Relaxed structures: Mg2Au4Sn

One point defect at a time was put into Mg2Au4Sn: Sn vacancy; Mg-on-Sn antisite; Au vacancy (next to 8 Au and 6 Mg). The perfect cell has 42 atoms. Its lattice was held, and the atoms relaxed.

Mg2Au4Sn (C2/m), relaxed in r2SCAN:
{"group": "C2/m", "cell": {"a": 8.565, "b": 4.452, "c": 14.125, "beta": 106.0}, "sites": [["Au", "2a", 0, 0, 0], ["Au", "2c", 0, 0, 0.5], ["Au", "4i", 0.0892, 0.5, 0.3698], ["Au", "4i", 0.1533, 0, 0.2098], ["Au", "4i", 0.2222, 0.5, 0.0728], ["Mg", "4i", 0.065, 0.5, 0.8714], ["Mg", "4i", 0.2094, 0.5, 0.5739], ["Sn", "4i", 0.1282, 0, 0.7151]]}

A neutral Sn vacancy in Mg2Au4Sn (C2/m), 42-atom cell, relaxed in r2SCAN:
41
Lattice="-4.2824 -6.6776 -0.0081 -4.2824 6.6776 -0.0081 -4.6463 0 -13.5872" pbc="T T T"
Au -13.103 0 -13.451
Au -7.389 -4.23 -12.659
Au -7.389 4.23 -12.659
Au -7.457 0 -12.601
Mg -10.299 0 -12.301
Mg -5.712 -2.137 -11.817
Mg -5.712 2.137 -11.817
Au -8.499 -2.19 -10.881
Au -8.499 2.19 -10.881
Au -4.173 0 -10.562
Sn -6.822 -4.459 -9.816
Sn -6.822 4.459 -9.816
Sn -6.903 0 -9.719
Au -5.129 -2.373 -8.577
Au -5.129 2.373 -8.577
Au -9.496 0 -8.471
Mg -3.951 0 -7.655
Mg -7.815 -2.081 -7.603
Mg -7.815 2.081 -7.603
Au -6.507 -4.527 -6.913
Au -6.507 4.527 -6.913
Au -6.462 0 -6
Mg -5.01 -2.365 -5.816
Mg -5.01 2.365 -5.816
Mg -9.307 0 -5.704
Au -3.875 0 -4.788
Au -7.729 -2.146 -4.698
Au -7.729 2.146 -4.698
Sn -6.361 -4.542 -3.916
Sn -6.361 4.542 -3.916
Au -4.944 -2.182 -3.053
Au -4.944 2.182 -3.053
Au -8.803 0 -2.8
Mg -7.544 -2.365 -1.8
Mg -3.392 0 -1.845
Mg -7.544 2.365 -1.8
Au -6.127 0 -1.583
Au -1.683 -2.044 -0.985
Au -1.683 2.044 -0.985
Au -4.48 -2.161 -0.222
Au -4.48 2.161 -0.222

A neutral Mg-on-Sn antisite in Mg2Au4Sn (C2/m), 42-atom cell, relaxed in r2SCAN:
42
Lattice="-4.2824 -6.6776 -0.0081 -4.2824 6.6776 -0.0081 -4.6463 0 -13.5872" pbc="T T T"
Au -4.579 0 -13.368
Au -7.356 -4.298 -12.621
Au -7.406 0 -12.647
Au -7.356 4.298 -12.621
Mg -10.17 0 -12.049
Mg -5.715 -2.166 -11.78
Mg -5.715 2.166 -11.78
Au -8.496 -2.197 -10.856
Au -8.496 2.197 -10.856
Au -4.195 0 -10.552
Sn -6.849 -4.45 -9.732
Sn -6.988 0 -9.711
Sn -6.849 4.45 -9.732
Au -5.309 -2.221 -8.612
Au -5.309 2.221 -8.612
Au -9.587 0 -8.432
Mg -8.043 -2.245 -7.748
Mg -3.812 0 -7.733
Mg -8.043 2.245 -7.748
Au -6.543 -4.512 -6.776
Au -6.543 4.512 -6.776
Au -6.515 0 -6.719
Mg -5.073 -2.255 -5.833
Mg -5.073 2.255 -5.833
Mg -9.243 0 -5.69
Au -7.758 -2.237 -4.9
Au -3.685 0 -4.924
Au -7.758 2.237 -4.9
Mg -6.35 0 -3.971
Sn -6.265 -4.515 -3.845
Sn -6.265 4.515 -3.845
Au -4.83 -2.153 -3.019
Au -4.83 2.153 -3.019
Au -8.82 0 -2.715
Mg -7.48 -2.336 -1.797
Mg -3.343 0 -1.821
Mg -7.48 2.336 -1.797
Au -6.061 0 -1.257
Au -5.915 -4.598 -0.962
Au -5.915 4.598 -0.962
Au -4.409 -2.202 -0.159
Au -4.409 2.202 -0.159

A neutral Au vacancy (next to 8 Au and 6 Mg) in Mg2Au4Sn (C2/m), 42-atom cell, relaxed in r2SCAN:
{"group": "C2/m", "cell": {"a": 8.565, "b": 13.355, "c": 14.125, "beta": 106.0}, "sites": [["Au", "2c", 0, 0, 0.5], ["Au", "4g", 0, 0.3385, 0], ["Au", "4h", 0, 0.3284, 0.5], ["Au", "4i", 0.0744, 0.5, 0.3672], ["Au", "4i", 0.1081, 0, 0.1603], ["Au", "4i", 0.2489, 0.5, 0.0697], ["Au", "8j", 0.0798, 0.1692, 0.3698], ["Au", "8j", 0.1493, 0.3398, 0.2163], ["Au", "8j", 0.2043, 0.1628, 0.0605], ["Mg", "4i", 0.0588, 0.5, 0.8771], ["Mg", "4i", 0.2114, 0.5, 0.5691], ["Mg", "8j", 0.0683, 0.1798, 0.8626], ["Mg", "8j", 0.2147, 0.1656, 0.575], ["Sn", "4i", 0.1185, 0, 0.7183], ["Sn", "8j", 0.1573, 0.3434, 0.7242]]}
